Orthorhombic ZrTiSe2S2 from first principles

ZrTiSe2S2 was derived from ZrTiO4 (Cmmm; itself made from TiO2 by substitution) by replacing O by S, then replacing 50% of the S by Se in an ordered pattern.

Structure relaxed by PBEsol in the program VASP. Also run on that structure: SCAN (VASP). Relaxed separately: the machine-learned potential MACE-MPA-0.

Computing times, on virtual CPUs of a shared server
Method | k-points | One run
PBEsol (VASP) | 6×6×10 | 2 min on 1 CPU
SCAN (VASP) | 6×6×10 | 4.4 min on 2 CPUs
MACE-MPA-0 | n/a | under 1 s on 1 CPU
One run is the wall time to compute the 6-atom cell from scratch, at fixed geometry with those k-points, plus any analysis of its bands, orbitals and charges, which differs between methods.

A machine-learned potential finds that this structure, once disturbed, distorts and gains at least 9 meV per atom. The density of states is a broadened average over interpolated bands, and can be 20% or more from the value at the Fermi level itself. The formation energy's elemental references include the S8 molecule.

The crystal is orthorhombic, Cmmm (No. 65), with a = 8.386 Å, b = 8.999 Å, c = 3.528 Å. Its sites are S 4h (0.310, 0, 1/2); Se 4i (0, 0.213, 0); Ti 2b (0, 1/2, 0); Zr 2d (0, 0, 1/2).

At 0 K, MACE-MPA-0 finds no imaginary vibration in a supercell of 48 atoms.

Formation energy (eV/atom): PBEsol gives −1.199, MACE-MPA-0 gives −1.164
Volume per atom (Å³): PBEsol gives 22.19, MACE-MPA-0 gives 22.88
Bulk modulus (GPa): MACE-MPA-0 gives 74
Density of states within 0.4 eV of E_F (states/eV per atom): PBEsol gives 0.22, SCAN gives 0.15

It has no band gap in PBEsol, and the states at the Fermi level are mainly Ti d and Se p.